ZnHg4SeTe4 (Imm2)

ZnHg4SeTe4 was modelled from CdHg4SeTe4 (Imm2; itself made from HgTe by substitution) by replacing Cd by Zn.

VASP relaxed the cell in r2SCAN, with PBE PAW potentials (Zn, Se, Te, Hg), a 450 eV cutoff, Gaussian smearing of 0.02 eV. That geometry also served for the hybrid HSE06 (VASP). A copy was also relaxed with PBEsol (VASP) and the machine-learned potential PET-OMAD-S.

Computing times, on virtual CPUs of a shared Intel Xeon server
Method | k-points | One run
r2SCAN (VASP) | 5×5×5 | 5 min on 4 CPUs
PBEsol (VASP) | 5×5×5 | 3.8 min on 1 CPU
LAK (VASP) | 5×5×5 | 27 min on 2 CPUs
HSE06 (VASP) | 3×3×3 | 3.4 min on 16 CPUs
PET-OMAD-S | n/a | under 1 s on 1 CPU
One run is the wall time to compute the 10-atom cell from scratch, at fixed geometry with those k-points, plus any analysis of its bands, orbitals and charges, which differs between methods.

Spin-orbit coupling is left out of the properties listed below, though the crystal holds Hg and Te.

The crystal is orthorhombic (Imm2). Its primitive cell in POSCAR format:
ZnHg4SeTe4
1.0
0 -4.5331 0
-4.5374 0 0
2.2687 -2.2666 -16.0029
Se Zn Te Hg
1 1 4 4
Direct
0.4532 0.0468 0.0935
0.5972 0.4028 0.8056
0.8541 0.6459 0.2919
0.2481 0.2519 0.5038
0.6419 0.8581 0.7163
0.0526 0.4474 0.8948
0.9998 0.0002 0.0005
0.4068 0.5932 0.1865
0.8012 0.1988 0.3976
0.1952 0.8048 0.6096

Zn has 4 Te at 2.68 Å.

At 0 K, PET-OMAD-S finds no imaginary vibration in a supercell of 40 atoms.

Method | Band gap (eV) | Formation energy (eV/atom) | Volume per atom (Å³) | Bulk modulus (GPa)
r2SCAN | 0.00 | −0.263 | 32.92 | n/a
HSE06 | 0.18 | n/a | n/a | n/a
PBEsol | 0.00 | −0.192 | 32.09 | n/a
PET-OMAD-S | n/a | −0.193 | 32.06 | 44

It has no band gap in r2SCAN.